Relaxed structures: Nb2WMo4

The amount of Ta in Nb2WMo4 was varied, by putting it in place of one Nb atom (next to 2 Mo, 4 Nb and 2 W) in cells of 28 and 14 atoms. In each cell the atoms and the lattice relaxed.

Nb2WMo4 (Fmm2), relaxed in r2SCAN+SOC:
{"group": "Fmm2", "cell": {"a": 3.186, "b": 4.521, "c": 31.614}, "sites": [["Mo", "4a", 0, 0, 0.2863], ["Mo", "4a", 0, 0, 0.5717], ["Mo", "4a", 0, 0, 0.7171], ["Mo", "4a", 0, 0, 0.856], ["Nb", "4a", 0, 0, 0.1442], ["Nb", "4a", 0, 0, 0.999], ["W", "4a", 0, 0, 0.4257]]}

Nb2WMo4 (Fmm2), relaxed in HISS:
{"group": "Fmm2", "cell": {"a": 3.166, "b": 4.497, "c": 31.415}, "sites": [["Mo", "4a", 0, 0, 0.2863], ["Mo", "4a", 0, 0, 0.5718], ["Mo", "4a", 0, 0, 0.7174], ["Mo", "4a", 0, 0, 0.8556], ["Nb", "4a", 0, 0, 0.1444], ["Nb", "4a", 0, 0, 0.9992], ["W", "4a", 0, 0, 0.4253]]}

Nb2WMo4 (Fmm2), relaxed in HSE06:
{"group": "Fmm2", "cell": {"a": 3.172, "b": 4.505, "c": 31.45}, "sites": [["Mo", "4a", 0, 0, 0.2862], ["Mo", "4a", 0, 0, 0.5718], ["Mo", "4a", 0, 0, 0.7173], ["Mo", "4a", 0, 0, 0.8557], ["Nb", "4a", 0, 0, 0.1443], ["Nb", "4a", 0, 0, 0.9992], ["W", "4a", 0, 0, 0.4254]]}

Ta substituting for Nb (next to 2 Mo, 4 Nb and 2 W) in Nb2WMo4 (Fmm2), 12.5% Ta, relaxed in r2SCAN:
28
Lattice="-3.1889 4.5238 0.0025 -3.1889 -4.5238 -0.0025 0 -2.2533 15.7853" pbc="T T T"
Mo -3.189 -2.267 2.257
Mo -4.782 0.001 2.264
Mo -1.596 0.001 2.264
Mo -3.189 2.269 2.259
Nb -3.189 -4.521 4.553
Nb -4.783 -2.259 4.552
Nb -1.595 -2.259 4.552
Nb -3.189 0.003 4.552
Mo -3.189 -2.258 6.855
Mo -4.783 0.003 6.856
Mo -1.595 0.003 6.856
Mo -3.189 2.264 6.858
Mo -3.189 -4.518 9.038
Mo -4.783 -2.257 9.039
Mo -1.595 -2.257 9.039
Mo -3.189 0.005 9.041
Mo -3.189 -2.257 11.239
Mo -4.783 0.006 11.239
Mo -1.594 0.006 11.239
Mo -3.189 2.268 11.239
W -3.189 -4.522 13.44
W -4.782 -2.255 13.435
W -1.596 -2.255 13.435
W -3.189 0.013 13.442
Nb -3.189 -2.253 15.755
Nb -4.783 0.009 15.756
Nb -1.594 0.009 15.756
Ta -3.189 2.271 15.757

Ta substituting for Nb (next to 2 Mo, 4 Nb and 2 W) in Nb2WMo4 (Fmm2), 12.5% Ta, relaxed in PBEsol:
28
Lattice="-3.1688 4.4914 0.0015 -3.1688 -4.4914 -0.0015 0 -2.2404 15.6791" pbc="T T T"
Mo -3.169 -2.25 2.244
Mo -3.169 2.252 2.245
Mo -4.751 0.001 2.251
Mo -1.586 0.001 2.251
Nb -3.169 -4.489 4.523
Nb -4.753 -2.244 4.522
Nb -1.584 -2.244 4.522
Nb -3.169 0.002 4.522
Mo -3.169 -2.243 6.805
Mo -4.753 0.002 6.805
Mo -1.585 0.002 6.805
Mo -3.169 2.247 6.807
Mo -3.169 -4.488 8.975
Mo -4.753 -2.243 8.976
Mo -1.585 -2.243 8.976
Mo -3.169 0.003 8.978
Mo -3.169 -2.243 11.161
Mo -4.753 0.004 11.161
Mo -1.584 0.004 11.161
Mo -3.169 2.25 11.161
W -4.752 -2.241 13.348
W -1.586 -2.241 13.348
W -3.169 -4.492 13.353
W -3.169 0.009 13.355
Nb -3.169 -2.241 15.653
Nb -4.753 0.005 15.653
Nb -1.584 0.005 15.653
Ta -3.169 2.251 15.654

Ta substituting for Nb (next to 2 Mo, 4 Nb and 2 W) in Nb2WMo4 (Fmm2), 12.5% Ta, relaxed in r2SCAN+SOC:
28
Lattice="-3.1884 4.5241 0.0022 -3.1884 -4.5241 -0.0022 0 -2.2544 15.7908" pbc="T T T"
Mo -3.188 -2.268 2.257
Mo -4.781 0.001 2.265
Mo -1.596 0.001 2.265
Mo -3.188 2.27 2.259
Nb -3.188 -4.521 4.554
Nb -4.783 -2.259 4.554
Nb -1.594 -2.259 4.554
Nb -3.188 0.003 4.554
Mo -3.188 -2.258 6.858
Mo -4.782 0.003 6.859
Mo -1.595 0.003 6.859
Mo -3.188 2.264 6.86
Mo -3.188 -4.519 9.041
Mo -4.782 -2.258 9.042
Mo -1.594 -2.258 9.042
Mo -3.188 0.004 9.044
Mo -3.188 -2.257 11.242
Mo -4.783 0.005 11.243
Mo -1.594 0.005 11.243
Mo -3.188 2.267 11.243
W -3.188 -4.524 13.445
W -4.781 -2.256 13.44
W -1.596 -2.256 13.44
W -3.188 0.012 13.447
Nb -3.188 -2.254 15.761
Nb -4.783 0.008 15.762
Nb -1.594 0.008 15.762
Ta -3.188 2.27 15.762

Ta substituting for Nb (next to 2 Mo, 4 Nb and 2 W) in Nb2WMo4 (Fmm2), 12.5% Ta, relaxed in HISS:
28
Lattice="-3.1668 4.5042 0.0013 -3.1668 -4.5042 -0.0013 0 -2.2477 15.684" pbc="T T T"
Mo -3.167 -2.257 2.246
Mo -3.167 2.259 2.247
Mo -4.747 0.001 2.255
Mo -1.586 0.001 2.255
Nb -3.167 -4.503 4.527
Nb -4.75 -2.251 4.526
Nb -1.583 -2.251 4.526
Nb -3.167 0.001 4.525
Mo -3.167 -2.249 6.818
Mo -4.75 0.002 6.818
Mo -1.584 0.002 6.818
Mo -3.167 2.253 6.82
Mo -3.167 -4.501 8.979
Mo -4.75 -2.249 8.979
Mo -1.584 -2.249 8.979
Mo -3.167 0.002 8.982
Mo -3.167 -2.25 11.158
Mo -4.75 0.003 11.157
Mo -1.583 0.003 11.157
Mo -3.167 2.255 11.157
W -3.167 -4.506 13.347
W -4.748 -2.249 13.339
W -1.586 -2.249 13.339
W -3.167 0.009 13.348
Nb -3.167 -2.247 15.66
Nb -4.75 0.005 15.661
Nb -1.583 0.005 15.661
Ta -3.167 2.257 15.662

Ta substituting for Nb (next to 2 Mo, 4 Nb and 2 W) in Nb2WMo4 (Fmm2), 12.5% Ta, relaxed in HSE06:
28
Lattice="-3.1736 4.5057 0.0026 -3.1736 -4.5057 -0.0026 0 -2.2436 15.7173" pbc="T T T"
Mo -3.174 -2.257 2.251
Mo -4.758 0.002 2.261
Mo -1.589 0.002 2.261
Mo -3.174 2.26 2.254
Nb -3.174 -4.502 4.536
Nb -4.76 -2.25 4.535
Nb -1.587 -2.25 4.535
Nb -3.174 0.003 4.535
Mo -3.174 -2.248 6.828
Mo -4.76 0.003 6.829
Mo -1.587 0.003 6.829
Mo -3.174 2.255 6.831
Mo -3.174 -4.5 8.996
Mo -4.76 -2.248 8.996
Mo -1.587 -2.248 8.996
Mo -3.174 0.005 9
Mo -3.174 -2.247 11.182
Mo -4.76 0.006 11.182
Mo -1.587 0.006 11.182
Mo -3.174 2.259 11.183
W -3.174 -4.503 13.378
W -4.758 -2.245 13.371
W -1.589 -2.245 13.371
W -3.174 0.013 13.38
Nb -3.174 -2.243 15.693
Nb -4.76 0.01 15.695
Nb -1.587 0.01 15.695
Ta -3.174 2.263 15.696

Ta substituting for Nb (next to 2 Mo, 4 Nb and 2 W) in Nb2WMo4 (Fmm2), 25% Ta, relaxed in r2SCAN:
14
Lattice="-3.1872 0 0 0 4.5244 0 0 -2.2622 -15.7794" pbc="T T T"
Mo 0 0 -13.528
Mo -1.594 2.262 -13.518
Nb -1.594 0 -11.231
Nb 0 2.262 -11.232
Mo 0 0 -8.931
Mo -1.594 2.262 -8.932
Mo -1.594 0 -6.746
Mo 0 2.262 -6.745
Mo 0 0 -4.54
Mo -1.594 2.262 -4.539
W -1.594 0 -2.345
W 0 2.262 -2.334
Ta 0 0 -0.029
Nb -1.594 2.262 -0.028

Ta substituting for Nb (next to 2 Mo, 4 Nb and 2 W) in Nb2WMo4 (Fmm2), 25% Ta, relaxed in PBEsol:
14
Lattice="-3.1672 0 0 0 4.4915 0 0 -2.2458 -15.6746" pbc="T T T"
Mo 0 0 -13.433
Mo -1.584 2.246 -13.424
Nb -1.584 0 -11.156
Nb 0 2.246 -11.156
Mo 0 0 -8.878
Mo -1.584 2.246 -8.878
Mo -1.584 0 -6.704
Mo 0 2.246 -6.703
Mo 0 0 -4.513
Mo -1.584 2.246 -4.513
W -1.584 0 -2.326
W 0 2.246 -2.315
Ta 0 0 -0.024
Nb -1.584 2.246 -0.023

Ta substituting for Nb (next to 2 Mo, 4 Nb and 2 W) in Nb2WMo4 (Fmm2), 25% Ta, relaxed in r2SCAN+SOC:
14
Lattice="-3.1867 0 0 0 4.5262 0 0 -2.2631 -15.7807" pbc="T T T"
Mo 0 0 -13.529
Mo -1.593 2.263 -13.519
Nb -1.593 0 -11.233
Nb 0 2.263 -11.233
Mo 0 0 -8.931
Mo -1.593 2.263 -8.932
Mo -1.593 0 -6.746
Mo 0 2.263 -6.745
Mo 0 0 -4.541
Mo -1.593 2.263 -4.54
W -1.593 0 -2.345
W 0 2.263 -2.333
Ta 0 0 -0.029
Nb -1.593 2.263 -0.028

Ta substituting for Nb (next to 2 Mo, 4 Nb and 2 W) in Nb2WMo4 (Fmm2), 25% Ta, relaxed in HISS:
14
Lattice="-3.1641 0 0 0 4.5115 0 0 -2.2558 -15.6781" pbc="T T T"
Mo 0 0 -13.438
Mo -1.582 2.256 -13.423
Nb -1.582 0 -11.158
Nb 0 2.256 -11.158
Mo 0 0 -8.865
Mo -1.582 2.256 -8.867
Mo -1.582 0 -6.705
Mo 0 2.256 -6.703
Mo 0 0 -4.522
Mo -1.582 2.256 -4.521
W -1.582 0 -2.343
W 0 2.256 -2.328
Ta 0 0 -0.019
Nb -1.582 2.256 -0.019

Ta substituting for Nb (next to 2 Mo, 4 Nb and 2 W) in Nb2WMo4 (Fmm2), 25% Ta, relaxed in HSE06:
14
Lattice="-3.1714 0 0 0 4.5105 0 0 -2.2552 -15.7121" pbc="T T T"
Mo 0 0 -13.465
Mo -1.586 2.255 -13.452
Nb -1.586 0 -11.181
Nb 0 2.255 -11.181
Mo 0 0 -8.889
Mo -1.586 2.255 -8.891
Mo -1.586 0 -6.721
Mo 0 2.255 -6.719
Mo 0 0 -4.53
Mo -1.586 2.255 -4.529
W -1.586 0 -2.344
W 0 2.255 -2.329
Ta 0 0 -0.021
Nb -1.586 2.255 -0.021
